Computed properties of Ta2Nb2C3N (P3m1)

Ta2Nb2C3N was built from TaNbN2 (P-6m2; itself made from NbN by substitution) by replacing 75% of the N by C in an ordered pattern. Its cell repeats the parent's along one axis only, so it is a superlattice, whose gap and energy can be far from those of a well-mixed alloy.

How was it computed?
Our DFT code relaxed the cell in PBEsol, with our DFT code's soft PAW datasets, plane waves to 420 eV, Gaussian smearing of 0.1 eV. A copy was also relaxed with the machine-learned potential PET-OMat-S.

Computing times, on virtual CPUs of a shared Intel Xeon (Granite Rapids) server
Method | k-points | One run
PBEsol (our DFT code) | 14×14×3 | 75 s on 1 CPU
TPSS (VASP) | 14×14×3 | not given
PET-OMat-S | n/a | 1 s on 1 CPU
One run is the wall time to compute the 8-atom cell from scratch, at fixed geometry with those k-points, plus any analysis of its bands, orbitals and charges, which differs between methods.

The density of states is a broadened average over interpolated bands, and can be 20% or more from the value at the Fermi level itself. The formation energy's elemental references include diamond-cubic C.

Where are the atoms?
The crystal is trigonal (P3m1). Its primitive cell in fractional coordinates:
a, b, c = 3.05, 3.05, 10.747 Å; α, β, γ = 90°, 90°, 120°
C 0 0 0.1223
C 0 0 0.6268
C 0 0 0.3753
N 0 0 0.8757
Nb 0.6667 0.3333 0.2505
Nb 0.6667 0.3333 0.7459
Ta 0.3333 0.6667 0.004
Ta 0.3333 0.6667 0.4995

What is known of its stability?
At 0 K, PBEsol finds no imaginary vibration at the zone centre.

What does the calculation predict?
Property | PBEsol | PET-OMat-S
Formation energy (eV/atom) | −0.757 | −0.662
Volume per atom (Å³) | 10.82 | 11.18
Bulk modulus (GPa) | n/a | 290
Density of states within 0.4 eV of E_F (states/eV per atom) | 0.41 | n/a

It has no band gap in PBEsol, and the states at the Fermi level are mainly Nb d and Ta d.